Orthorhombic Zr3CoGe2 from first principles

The starting structure is a calculated one from the Alexandria database (agm005734384).

The geometry is from r2SCAN (our DFT code, 500 eV cutoff) under symmetry constraints. Single-point runs followed with the hybrid HSE06 (our DFT code). Values from PBEsol (our DFT code) and the machine-learned potential PET-OMat-S follow a separate relaxation.

Computing times, on virtual CPUs of a shared AMD EPYC server
Method | k-points | One run
r2SCAN (our DFT code) | 3×8×3 | 1.7 min on 2 CPUs
r2SCAN (VASP) | 3×8×3 | not given
PBEsol (our DFT code) | 3×8×3 | 2 min on 1 CPU
r2SCAN+rVV10 (our DFT code) | 3×8×3 | 65 s on 2 CPUs
HSE06 (our DFT code) | 3×8×3 | 1.8 min on 12 CPUs
HSE12 (our DFT code) | 3×8×3 | 1.7 min on 12 CPUs
PET-OMat-S | n/a | under 1 s on 1 CPU
One run is the wall time to compute the 24-atom cell from scratch, at fixed geometry with those k-points, plus any analysis of its bands, orbitals and charges, which differs between methods.

The properties listed below are for a state with no moment on Co. HSE06 tends to make a metal's bands too wide and its moments too large, so a GGA is often nearer to measurement. The density of states is a broadened average over interpolated bands, and can be 20% or more from the value at the Fermi level itself.

Property | r2SCAN | HSE06 | PBEsol | PET-OMat-S
Formation energy (eV/atom) | −0.742 | n/a | −0.778 | −0.715
Volume per atom (Å³) | 18.32 | n/a | 17.84 | 18.47
Bulk modulus (GPa) | n/a | n/a | 138 | 126
Density of states within 0.4 eV of E_F (states/eV per atom) | 0.64 | 0.47 | 0.73 | n/a
Shear modulus (GPa) | n/a | n/a | 69 | 42
Debye temperature from elasticity (K) | n/a | n/a | 387 | 307
Highest phonon at Γ (cm⁻¹) | n/a | n/a | 293 | 274

It has no band gap in r2SCAN, and the states at the Fermi level are mainly Zr d and Co d. It has none in HSE06 or HSE12 either.

At 0 K, PBEsol finds no imaginary vibration at the zone centre.

{"space_group": "Pnma (No. 62)", "abc_angstrom": [10.714, 3.893, 10.542], "angles": [90, 90, 90], "sites": [["Co", "4c", 0.1346, 0.25, 0.3599], ["Ge", "4c", 0.1912, 0.75, 0.0037], ["Ge", "4c", 0.0163, 0.75, 0.311], ["Zr", "4c", 0.0523, 0.25, 0.1252], ["Zr", "4c", 0.2166, 0.25, 0.8059], ["Zr", "4c", 0.3806, 0.25, 0.0603]]}